Relaxed structures: V2NbC3

In V2NbC3, a fraction x of the C atoms was replaced by B. Every composition used one cell of 6 atoms with 3 of these sites, and the atoms and the lattice relaxed.

V2NbB3 (P-3m1), relaxed in PBE (VASP):
{"group": "P-3m1", "cell": {"a": 3.126, "c": 7.557}, "sites": [["B", "1b", 0, 0, 0.5], ["B", "2d", "1/3", "2/3", 0.1837], ["Nb", "1a", 0, 0, 0], ["V", "2d", "1/3", "2/3", 0.6593]]}
